Relaxed structures: Pt3Ni5Si8

The amount of Pd in Pt3Ni5Si8 was varied, by putting it in place of one Ni atom (site 2 of 5) in cells of 32 and 16 atoms. In each cell the atoms and the lattice relaxed.

Pd substituting for Ni (site 2 of 5) in Pt3Ni5Si8 (Pm), 10% Pd, relaxed in PBE:
32
Lattice="-5.3719 3.4785 0.0017 5.3719 3.4785 -0.0017 0.0038 3.4785 -11.6785" pbc="T T T"
Si -1.809 6.957 -11.305
Si 3.577 6.957 -11.305
Pt -0.017 5.225 -10.634
Pt -0.017 8.689 -10.634
Ni -2.694 5.203 -9.936
Ni 2.678 5.233 -9.937
Si -4.299 6.957 -9.36
Si 0.985 6.957 -9.258
Si -0.956 5.267 -8.33
Si -0.956 8.648 -8.33
Pt -2.643 6.957 -7.635
Pt 2.712 6.957 -7.647
Ni 0.042 6.957 -6.953
Pd 0.032 3.479 -6.927
Si -3.706 5.181 -6.25
Si 1.666 5.255 -6.252
Si -1.583 6.957 -5.322
Si -1.645 3.479 -5.24
Ni -0.024 1.719 -4.671
Ni -0.024 5.238 -4.671
Pt -2.71 5.244 -3.978
Pt 2.662 5.192 -3.98
Si 0.87 3.479 -3.304
Si 0.889 6.957 -3.3
Si -0.938 1.734 -2.342
Si -0.938 5.224 -2.342
Ni -2.68 3.479 -1.798
Ni 2.695 3.479 -1.797
Ni 0.001 3.479 -1.131
Ni 0.011 6.957 -1.123
Si 1.753 1.744 -0.582
Si 1.753 5.213 -0.582

Pd substituting for Ni (site 2 of 5) in Pt3Ni5Si8 (Pm), 20% Pd, relaxed in PBE:
16
Lattice="0 -3.4814 0 -5.4023 0 -0.0001 -0.0003 0 -11.7488" pbc="T T T"
Si -1.818 0 -11.389
Pt -0.022 -1.741 -10.707
Ni -2.721 -1.741 -10.026
Si -4.34 0 -9.412
Si -1.007 -1.741 -8.434
Pt -2.677 0 -7.703
Pd -5.375 0 -6.967
Si -3.68 -1.741 -6.253
Si -1.637 0 -5.27
Ni -0.016 -1.741 -4.667
Pt -2.724 -1.741 -3.978
Si -4.521 0 -3.304
Si -0.941 -1.741 -2.348
Ni -2.698 0 -1.807
Ni -5.399 0 -1.132
Si -3.645 -1.741 -0.594
